Crystal record: Cu2ZnGaTe4 (I-4)

Cu2ZnGaTe4 was modelled from Cu2ZnGaTe4 (I-42m) by rearranging the Cu and Ga atoms into a pattern of space group I-4.

How was it computed?
We optimised the atoms and lattice with plane-wave r2SCAN in our DFT code, keeping the symmetry. For comparison we relaxed it with PBEsol (our DFT code) and the machine-learned potential SevenNet-l3i5.

Computing times, on virtual CPUs of a shared AMD EPYC server
Method | k-points | One run
r2SCAN (our DFT code) | 9×9×9 | 2.3 min on 2 CPUs
r2SCAN (VASP) | 9×9×9 | not given
PBEsol (our DFT code) | 9×9×9 | 2.3 min on 2 CPUs
r2SCAN+SOC (our DFT code) | 9×9×9 | 2.7 min on 4 CPUs
TM (VASP) | 9×9×9 | not given
HSEsol (our DFT code) | 7×7×7 | 68 s on 12 CPUs
HSE06 (our DFT code) | 7×7×7 | 84 s on 12 CPUs
SevenNet-l3i5 | n/a | under 1 s on 1 CPU
One run is the wall time to compute the 8-atom cell from scratch, at fixed geometry with those k-points, plus any analysis of its bands, orbitals and charges, which differs between methods.

The density of states is a broadened average over interpolated bands, and can be 20% or more from the value at the Fermi level itself. The k-mesh alone can make changes of about 3% in the density of states, so its trend here is hardly resolved.

What does the calculation predict?
Property | Method and value
Formation energy (eV/atom) | r2SCAN gives −0.328, PBEsol gives −0.216, SevenNet-l3i5 gives −0.274
Volume per atom (Å³) | r2SCAN gives 26.94, PBEsol gives 26.30, SevenNet-l3i5 gives 27.92
Bulk modulus (GPa) | PBEsol gives 57, SevenNet-l3i5 gives 45
Density of states at E_F (states/eV per atom) | r2SCAN gives 0.44, PBEsol gives 0.41
Shear modulus (GPa) | PBEsol gives 20, SevenNet-l3i5 gives 17

It has no band gap in r2SCAN, and the states at the Fermi level are mainly Te p and Cu d. It has none in HSEsol or HSE06 either.

What is known of its stability?
At 0 K, PBEsol finds no imaginary vibration at the zone centre.

Where are the atoms?
The crystal is tetragonal (I-4). Its primitive cell in fractional coordinates:
a, b, c = 7.347, 7.347, 5.993 Å; α, β, γ = 114.07°, 114.07°, 109.55°
Cu 0.75 0.25 0.5
Cu 0.5 0.5 0
Ga 0.25 0.75 0.5
Zn 0 0 0
Te 0.8621 0.6132 0.9875
Te 0.1254 0.3743 0.5122
Te 0.3868 0.1379 0.0125
Te 0.6257 0.8746 0.4878